Relaxed structures: La2O3

Biaxial strain was applied to La2O3 in the (0001) plane. Positive strain is tensile. The atoms and the rest of the lattice relaxed, so that the only stress is the imposed one.

La2O3 (P-3m1), -0.8% biaxial strain in the (0001) plane, relaxed in PBEsol (GPAW):
{"group": "P-3m1", "cell": {"a": 3.879, "c": 6.106}, "sites": [["La", "2d", "1/3", "2/3", 0.2456], ["O", "1a", 0, 0, 0], ["O", "2d", "1/3", "2/3", 0.6446]]}

La2O3 (P-3m1), -1.6% biaxial strain in the (0001) plane, relaxed in PBEsol (GPAW):
{"group": "P-3m1", "cell": {"a": 3.848, "c": 6.168}, "sites": [["La", "2d", "1/3", "2/3", 0.2458], ["O", "1a", 0, 0, 0], ["O", "2d", "1/3", "2/3", 0.6432]]}

La2O3 (P-3m1), -2.4% biaxial strain in the (0001) plane, relaxed in PBEsol (GPAW):
{"group": "P-3m1", "cell": {"a": 3.816, "c": 6.232}, "sites": [["La", "2d", "1/3", "2/3", 0.7541], ["O", "1a", 0, 0, 0], ["O", "2d", "1/3", "2/3", 0.3582]]}

La2O3 (P-3m1), -2.4% biaxial strain in the (0001) plane, other dimensions held, relaxed in PBEsol (GPAW):
{"group": "P-3m1", "cell": {"a": 3.816, "c": 6.044}, "sites": [["La", "2d", "1/3", "2/3", 0.7566], ["O", "1a", 0, 0, 0], ["O", "2d", "1/3", "2/3", 0.3562]]}
